Crystal record: NaLiVBiO6 (R3)

This crystal was built from Li2NbBiO6 (R3; itself made from LiNbO3 by substitution) by replacing Nb by V, then replacing 50% of the Li by Na in an ordered pattern.

Method
Structure relaxed by PBEsol in the program Quantum ESPRESSO. Also run on that structure: G0W0@PBE (VASP). Relaxed separately: the machine-learned potential PET-MAD-S 1.6.

Computing times, on virtual CPUs of a shared server
Method | k-points | One run
PBEsol (Quantum ESPRESSO) | 6×6×6 | 2.2 min on 6 CPUs
HSE06 (VASP) | 4×4×4 | not given
G0W0@PBE (VASP) | 3×3×3 | not given
PET-MAD-S 1.6 | n/a | under 1 s on 1 CPU
One run is the wall time to compute the 10-atom cell from scratch, at fixed geometry with those k-points, plus any analysis of its bands, orbitals and charges, which differs between methods.

The G0W0@PBE gap is rough, as its k-mesh is coarse. Spin-orbit coupling is left out of the properties listed below, though the crystal holds Bi.

Structure
The crystal is trigonal (R3). Its primitive cell in POSCAR format:
NaLiVBiO6
1.0
0 3.0491 -4.9197
2.6406 -1.5246 -4.9197
-2.6406 -1.5246 -4.9197
Na Li O V Bi
1 1 6 1 1
Direct
0.6356 0.6356 0.6356
0.3712 0.3712 0.3712
0.0494 0.4773 0.7478
0.7478 0.0494 0.4773
0.4773 0.7478 0.0494
0.9788 0.5842 0.161
0.161 0.9788 0.5842
0.5842 0.161 0.9788
0.8538 0.8538 0.8538
0.141 0.141 0.141

Stability
At 0 K, local-orbital revPBE in the program SIESTA finds no imaginary vibration at the zone centre.

Properties
Band gap (eV): PBEsol gives 1.12, G0W0@PBE gives 2.25
Formation energy (eV/atom): PBEsol gives −1.723
Volume per atom (Å³): PBEsol gives 11.88, PET-MAD-S 1.6 gives 11.85
Bulk modulus (GPa): PET-MAD-S 1.6 gives 53

In PBEsol the gap is nearly direct; the valence edge is mainly O p; the conduction edge is mainly O p and V d. Local-orbital revPBE in the program SIESTA disagrees on the volume per atom, giving 13.95 Å³. mBJ in the program VASP has no result, as it failed a test of convergence.